Orthorhombic Ta3Ga from first principles

Ta3Ga was modelled from Ta3Al (Cmcm) by replacing Al by Ga.

Structure relaxed by r2SCAN in the program VASP. Relaxed separately: PBEsol (GPAW) and the machine-learned potential PET-OMAD-S.

Computing times, on virtual CPUs of a shared Intel Xeon server
Method | k-points | One run
r2SCAN (VASP) | 7×7×8 | not given
PBEsol (GPAW) | 7×7×8 | 3.3 min on 2 CPUs
PET-OMAD-S | n/a | under 1 s on 1 CPU
One run is the wall time to compute the 8-atom cell from scratch, at fixed geometry with those k-points, plus any analysis of its bands, orbitals and charges, which differs between methods.

Optical values are for the mean permittivity over polarisations, from direct transitions, broadened by 0.1 eV or more, and lack excitons, local fields and phonons. They have a k-mesh of their own (10×10×12), which can leave them a few per cent off. Free electrons have Gaussian fillings of 0.2 eV here, and an assumed damping of 0.1 eV. In tests on known metals, the reflectance of orange or red light was typically 5 points off, but up to 30 in coloured ones such as copper and gold. In tests on known crystals, the index and extinction at 193 nm were typically 0.1 off, and at times 0.6.

The crystal is orthorhombic (Cmcm). Its primitive cell in JSON:
{"lattice_angstrom": [[3.1023, -4.7491, 0.0], [3.1023, 4.7491, 0.0], [0.0, 0.0, 4.6542]], "species": ["Ga", "Ga", "Ta", "Ta", "Ta", "Ta", "Ta", "Ta"], "fractional": [[0.3427, 0.6573, 0.75], [0.6573, 0.3427, 0.25], [0.8673, 0.1327, 0.75], [0.1327, 0.8673, 0.25], [0.8469, 0.6306, 0.75], [0.1531, 0.3694, 0.25], [0.6306, 0.8469, 0.25], [0.3694, 0.1531, 0.75]]}

At 0 K, PET-OMAD-S finds no imaginary vibration in a supercell of 64 atoms.

Property | Method and value
Formation energy (eV/atom) | r2SCAN gives −0.179, PBEsol gives −0.151, PET-OMAD-S gives −0.147
Volume per atom (Å³) | r2SCAN gives 17.14, PBEsol gives 16.88, PET-OMAD-S gives 16.86
Reflectance at 589 nm (%) | r2SCAN gives 56.4, PBEsol gives 53.2
Refractive index at 589 nm | r2SCAN gives 3.61, PBEsol gives 3.34
Extinction coefficient at 193 nm | r2SCAN gives 2.55, PBEsol gives 2.42
Bulk modulus (GPa) | PET-OMAD-S gives 179

It has no band gap in r2SCAN, and the states at the Fermi level are mainly Ta d. In VASP, PBEsol gives an extinction coefficient at 193 nm of 2.63 (while in GPAW it gives 2.42).